Hexagonal Pd6GeSi2 from first principles

This crystal was derived from Pt6GeSi2 (P-62m; itself made from Pt2Si by substitution) by replacing Pt by Pd.

Structure relaxed by PBE in the program VASP. Relaxed separately: the machine-learned potential MACE-MPA-0.

Computing times, on virtual CPUs of a shared server
Method | k-points | One run
PBE (VASP) | 5×5×9 | 80 s on 1 CPU
MACE-MPA-0 | n/a | under 1 s on 1 CPU
One run is the wall time to compute the 9-atom cell from scratch, at fixed geometry with those k-points, plus any analysis of its bands, orbitals and charges, which differs between methods.

The density of states is a broadened average over interpolated bands, and can be 20% or more from the value at the Fermi level itself.

The crystal is hexagonal, P-62m (No. 189), with a = 6.612 Å, c = 3.520 Å. Its sites are Si 2c (1/3, 2/3, 0); Ge 1b (0, 0, 1/2); Pd 3g (0, 0.6047, 1/2), 3f (0, 0.2745, 0).

Property | PBE | MACE-MPA-0
Formation energy (eV/atom) | −0.610 | −0.618
Volume per atom (Å³) | 14.81 | 14.83
Bulk modulus (GPa) | n/a | 166
Density of states at E_F (states/eV per atom) | 0.24 | n/a

It has no band gap in PBE.

At 0 K, MACE-MPA-0 finds no imaginary vibration in a supercell of 72 atoms.